Orthorhombic Ti2PtPd from first principles

The starting structure is a calculated one from the Alexandria database (agm003612011).

Our DFT code relaxed the cell in r2SCAN, with our DFT code's soft PAW datasets, plane waves to 500 eV, Gaussian smearing of 0.1 eV. A copy was also relaxed with PBEsol (our DFT code).

Computing times, on virtual CPUs of a shared AMD EPYC server
Method | k-points | One run
r2SCAN (our DFT code) | 8×8×13 | 45 s on 1 CPU
PBEsol (our DFT code) | 8×8×13 | 32 s on 1 CPU
TM (VASP) | 8×8×13 | not given
r2SCAN+rVV10 (VASP) | 8×8×13 | not given
HSE06 (our DFT code) | 7×7×11 | 41 s on 4 CPUs
HISS (our DFT code) | 7×7×11 | 47 s on 4 CPUs
One run is the wall time to compute the 4-atom cell from scratch, at fixed geometry with those k-points, plus any analysis of its bands, orbitals and charges, which differs between methods.

The plasma energy is the unscreened one, from the bands' slopes on the Fermi surface, which was sampled on a fine grid of its own, and not on the k-mesh. It is not the plasmon's energy, which is shifted by transitions between bands. Among metals that have been measured, Drude fits to optical data mostly come within 10% of such values for simple and noble metals. They are up to about 40% lower for transition metals and their compounds, and lower still for strongly correlated ones. The mean over directions is a root mean square. Spin-orbit coupling can matter with Pt: in tests on metals with 5d elements, it lowered the plasma energy by 5% typically and 17% at most. The resistivity is only the part that phonons cause in a perfect, ordered crystal, by the Boltzmann equation with harmonic phonons and no thermal expansion. In tests, half of 74 compounds measured 1.1 to 2 times r2SCAN's value, or 1.2 to 2.1 times PBEsol's, in part from their defects. A quarter measured more, carbides often several times as much, and a few about a third less than was computed. Spin-orbit coupling is left out, and can matter with Pt: in tests with Ta, W, Re, Ir and Pt, leaving it out put the resistivity 4 to 36% low. The mean over directions is the inverse of the mean conductivity, and is near a polycrystal's value.

The crystal is orthorhombic (Cmmm). Its primitive cell in extended XYZ format, in Å:
4
Lattice="2.8202 -3.8495 0 2.8202 3.8495 0 0 0 2.8142" pbc="T T T"
Ti 1.41 1.925 0
Ti 1.41 -1.925 0
Pd 2.82 0 1.407
Pt 0 0 1.407

Method | Formation energy (eV/atom) | Volume per atom (Å³) | Resistivity from phonons at 300 K (mean over directions), in μΩ cm | Drude plasma energy (mean over directions), in eV
r2SCAN | −0.762 | 15.28 | 22.6 | 5.75
PBEsol | −0.756 | 14.95 | 17.6 | 5.87

It has no band gap in r2SCAN, and the states at the Fermi level are mainly Ti d. It has none in HSE06 or HISS either.

At 0 K, r2SCAN finds no imaginary vibration in a supercell of 180 atoms.